Lu2SnGeO7 (Imma)

Lu2SnGeO7 was built from Lu2Sn2O7 (Fd-3m) by replacing 50% of the Sn by Ge in an ordered pattern.

VASP relaxed the cell in r2SCAN, with PBE PAW potentials (O, Ge_d, Sn_d, Lu), a 520 eV cutoff, Gaussian smearing of 0.02 eV. That geometry also served for the hybrid HSE06 (VASP). A copy was also relaxed with PBEsol (VASP).

Computing times, on virtual CPUs of a shared AMD EPYC server
Method | k-points | One run
r2SCAN (VASP) | 3×3×3 | not given
PBEsol (VASP) | 3×3×3 | not given
TASK (GPAW) | 3×3×3 | 26 min on 8 CPUs
TASK (VASP) | 3×3×3 | not given
HSE06 (VASP) | 2×2×2 | not given
HSE03 (VASP) | 2×2×2 | not given
One run is the wall time to compute the 22-atom cell from scratch, at fixed geometry with those k-points, plus any analysis of its bands, orbitals and charges, which differs between methods.

Optical values are for the mean permittivity over polarisations, from direct transitions, broadened by 0.1 eV or more, and lack excitons, local fields and phonons. They have a k-mesh of their own (6×6×6), which can leave them a few per cent off. For HSE06 they come from the transitions of r2SCAN, all moved by the difference between the direct gaps, which can jump by a few tenths of an eV where that gap changes its k-point or its bands. The onset of absorption is not the band gap. In tests on known crystals, it was typically 23% too low in PBEsol and 8% too low in r2SCAN, but 9% too high with the hybrid HSE06.

{"space_group": "Imma (No. 74)", "abc_angstrom": [7.118, 7.134, 10.09], "angles": [90, 90, 90], "sites": [["O", "4e", 0, 0.25, 0.3729], ["O", "16j", 0.1991, 0.5312, 0.1238], ["O", "4e", 0, 0.25, 0.6514], ["O", "4e", 0, 0.25, 0.067], ["Ge", "4a", 0, 0, 0], ["Sn", "4d", 0.25, 0.25, 0.75], ["Lu", "4b", 0, 0, 0.5], ["Lu", "4c", 0.25, 0.25, 0.25]]}

Property | Method and value
Band gap (eV) | r2SCAN gives 3.60, HSE06 gives 4.72, PBEsol gives 2.83
Formation energy (eV/atom) | r2SCAN gives −2.852, PBEsol gives −2.677
Volume per atom (Å³) | r2SCAN gives 11.65, PBEsol gives 11.60
Onset of strong absorption (10 per μm), in eV | r2SCAN gives 5.31, HSE06 gives 6.21, PBEsol gives 4.55

In r2SCAN the gap is indirect; the valence edge is mainly O p.

At 0 K, the machine-learned potential MACE-MPA-0 finds it unstable, with imaginary vibration at the zone centre (down to 48i cm⁻¹). Its r2SCAN energy of mixing from Lu2Sn2O7 and Lu2Ge2O7 in the Fd-3m structure is +4 meV/atom.